Relaxed structures: NbPdGa

In NbPdGa, every Nb atom was replaced by Zr, Mo or Hf. Each began in the structure of NbPdGa, and the atoms and the lattice relaxed within its symmetry.

NbPdGa (P-6m2), relaxed in PBEsol (our DFT code):
{"group": "P-6m2", "cell": {"a": 4.347, "c": 2.824}, "sites": [["Ga", "1f", "2/3", "1/3", 0.5], ["Nb", "1a", 0, 0, 0], ["Pd", "1d", "1/3", "2/3", 0.5]]}

NbPdGa (P-6m2), relaxed in SG4 (VASP):
{"group": "P-6m2", "cell": {"a": 4.348, "c": 2.821}, "sites": [["Ga", "1f", "2/3", "1/3", 0.5], ["Nb", "1a", 0, 0, 0], ["Pd", "1d", "1/3", "2/3", 0.5]]}

NbPdGa (P-6m2), relaxed in WC (GPAW):
{"group": "P-6m2", "cell": {"a": 4.355, "c": 2.835}, "sites": [["Ga", "1f", "2/3", "1/3", 0.5], ["Nb", "1a", 0, 0, 0], ["Pd", "1d", "1/3", "2/3", 0.5]]}

NbPdGa (P-6m2), relaxed in r2SCAN+SOC (our DFT code):
{"group": "P-6m2", "cell": {"a": 4.368, "c": 2.855}, "sites": [["Ga", "1f", "2/3", "1/3", 0.5], ["Nb", "1a", 0, 0, 0], ["Pd", "1d", "1/3", "2/3", 0.5]]}

NbPdGa (P-6m2), relaxed in HSE06 (our DFT code):
{"group": "P-6m2", "cell": {"a": 4.353, "c": 2.865}, "sites": [["Ga", "1f", "2/3", "1/3", 0.5], ["Nb", "1a", 0, 0, 0], ["Pd", "1d", "1/3", "2/3", 0.5]]}

ZrPdGa (P-6m2), relaxed in PBEsol (our DFT code):
{"group": "P-6m2", "cell": {"a": 4.419, "c": 2.968}, "sites": [["Ga", "1f", "2/3", "1/3", 0.5], ["Pd", "1d", "1/3", "2/3", 0.5], ["Zr", "1a", 0, 0, 0]]}

ZrPdGa (P-6m2), relaxed in SG4 (VASP):
{"group": "P-6m2", "cell": {"a": 4.421, "c": 2.97}, "sites": [["Ga", "1f", "2/3", "1/3", 0.5], ["Pd", "1d", "1/3", "2/3", 0.5], ["Zr", "1a", 0, 0, 0]]}

ZrPdGa (P-6m2), relaxed in WC (GPAW):
{"group": "P-6m2", "cell": {"a": 4.424, "c": 2.983}, "sites": [["Ga", "1f", "2/3", "1/3", 0.5], ["Pd", "1d", "1/3", "2/3", 0.5], ["Zr", "1a", 0, 0, 0]]}

ZrPdGa (P-6m2), relaxed in r2SCAN+SOC (our DFT code):
{"group": "P-6m2", "cell": {"a": 4.425, "c": 3.051}, "sites": [["Ga", "1f", "2/3", "1/3", 0.5], ["Pd", "1d", "1/3", "2/3", 0.5], ["Zr", "1a", 0, 0, 0]]}

ZrPdGa (P-6m2), relaxed in HSE06 (our DFT code):
{"group": "P-6m2", "cell": {"a": 4.434, "c": 3.037}, "sites": [["Ga", "1f", "2/3", "1/3", 0.5], ["Pd", "1d", "1/3", "2/3", 0.5], ["Zr", "1a", 0, 0, 0]]}

MoPdGa (P-6m2), relaxed in r2SCAN (our DFT code):
{"group": "P-6m2", "cell": {"a": 4.326, "c": 2.766}, "sites": [["Ga", "1f", "2/3", "1/3", 0.5], ["Mo", "1a", 0, 0, 0], ["Pd", "1d", "1/3", "2/3", 0.5]]}

MoPdGa (P-6m2), relaxed in PBEsol (our DFT code):
{"group": "P-6m2", "cell": {"a": 4.307, "c": 2.742}, "sites": [["Ga", "1f", "2/3", "1/3", 0.5], ["Mo", "1a", 0, 0, 0], ["Pd", "1d", "1/3", "2/3", 0.5]]}

MoPdGa (P-6m2), relaxed in SG4 (VASP):
{"group": "P-6m2", "cell": {"a": 4.309, "c": 2.74}, "sites": [["Ga", "1f", "2/3", "1/3", 0.5], ["Mo", "1a", 0, 0, 0], ["Pd", "1d", "1/3", "2/3", 0.5]]}

MoPdGa (P-6m2), relaxed in r2SCAN+SOC (our DFT code):
{"group": "P-6m2", "cell": {"a": 4.327, "c": 2.764}, "sites": [["Ga", "1f", "2/3", "1/3", 0.5], ["Mo", "1a", 0, 0, 0], ["Pd", "1d", "1/3", "2/3", 0.5]]}

MoPdGa (P-6m2), relaxed in HSE06 (our DFT code):
{"group": "P-6m2", "cell": {"a": 4.311, "c": 2.772}, "sites": [["Ga", "1f", "2/3", "1/3", 0.5], ["Mo", "1a", 0, 0, 0], ["Pd", "1d", "1/3", "2/3", 0.5]]}

MoPdGa (P-6m2), relaxed in WC (SIESTA):
{"group": "P-6m2", "cell": {"a": 4.328, "c": 2.745}, "sites": [["Ga", "1f", "2/3", "1/3", 0.5], ["Mo", "1a", 0, 0, 0], ["Pd", "1d", "1/3", "2/3", 0.5]]}

HfPdGa (P-6m2), relaxed in r2SCAN (our DFT code):
{"group": "P-6m2", "cell": {"a": 4.393, "c": 3.036}, "sites": [["Ga", "1f", "2/3", "1/3", 0.5], ["Hf", "1a", 0, 0, 0], ["Pd", "1d", "1/3", "2/3", 0.5]]}

HfPdGa (P-6m2), relaxed in PBEsol (our DFT code):
{"group": "P-6m2", "cell": {"a": 4.391, "c": 2.965}, "sites": [["Ga", "1f", "2/3", "1/3", 0.5], ["Hf", "1a", 0, 0, 0], ["Pd", "1d", "1/3", "2/3", 0.5]]}

HfPdGa (P-6m2), relaxed in SG4 (VASP):
{"group": "P-6m2", "cell": {"a": 4.39, "c": 2.963}, "sites": [["Ga", "1f", "2/3", "1/3", 0.5], ["Hf", "1a", 0, 0, 0], ["Pd", "1d", "1/3", "2/3", 0.5]]}

HfPdGa (P-6m2), relaxed in WC (GPAW):
{"group": "P-6m2", "cell": {"a": 4.398, "c": 2.986}, "sites": [["Ga", "1f", "2/3", "1/3", 0.5], ["Hf", "1a", 0, 0, 0], ["Pd", "1d", "1/3", "2/3", 0.5]]}

HfPdGa (P-6m2), relaxed in r2SCAN+SOC (our DFT code):
{"group": "P-6m2", "cell": {"a": 4.389, "c": 3.039}, "sites": [["Ga", "1f", "2/3", "1/3", 0.5], ["Hf", "1a", 0, 0, 0], ["Pd", "1d", "1/3", "2/3", 0.5]]}

HfPdGa (P-6m2), relaxed in HSE06 (our DFT code):
{"group": "P-6m2", "cell": {"a": 4.417, "c": 3.024}, "sites": [["Ga", "1f", "2/3", "1/3", 0.5], ["Hf", "1a", 0, 0, 0], ["Pd", "1d", "1/3", "2/3", 0.5]]}

ZrPdGa (P-6m2), held on the lattice of NbPdGa, relaxed in r2SCAN (our DFT code):
{"group": "P-6m2", "cell": {"a": 4.368, "c": 2.855}, "sites": [["Ga", "1f", "2/3", "1/3", 0.5], ["Pd", "1d", "1/3", "2/3", 0.5], ["Zr", "1a", 0, 0, 0]]}

ZrPdGa (P-6m2), held on the lattice of NbPdGa, relaxed in PBEsol (our DFT code):
{"group": "P-6m2", "cell": {"a": 4.347, "c": 2.824}, "sites": [["Ga", "1f", "2/3", "1/3", 0.5], ["Pd", "1d", "1/3", "2/3", 0.5], ["Zr", "1a", 0, 0, 0]]}

ZrPdGa (P-6m2), held on the lattice of NbPdGa, relaxed in SG4 (VASP):
{"group": "P-6m2", "cell": {"a": 4.348, "c": 2.821}, "sites": [["Ga", "1f", "2/3", "1/3", 0.5], ["Pd", "1d", "1/3", "2/3", 0.5], ["Zr", "1a", 0, 0, 0]]}

ZrPdGa (P-6m2), held on the lattice of NbPdGa, relaxed in WC (GPAW):
{"group": "P-6m2", "cell": {"a": 4.355, "c": 2.835}, "sites": [["Ga", "1f", "2/3", "1/3", 0.5], ["Pd", "1d", "1/3", "2/3", 0.5], ["Zr", "1a", 0, 0, 0]]}

ZrPdGa (P-6m2), held on the lattice of NbPdGa, relaxed in r2SCAN+SOC (our DFT code):
{"group": "P-6m2", "cell": {"a": 4.368, "c": 2.855}, "sites": [["Ga", "1f", "2/3", "1/3", 0.5], ["Pd", "1d", "1/3", "2/3", 0.5], ["Zr", "1a", 0, 0, 0]]}

ZrPdGa (P-6m2), held on the lattice of NbPdGa, relaxed in HSE06 (our DFT code):
{"group": "P-6m2", "cell": {"a": 4.353, "c": 2.864}, "sites": [["Ga", "1f", "2/3", "1/3", 0.5], ["Pd", "1d", "1/3", "2/3", 0.5], ["Zr", "1a", 0, 0, 0]]}
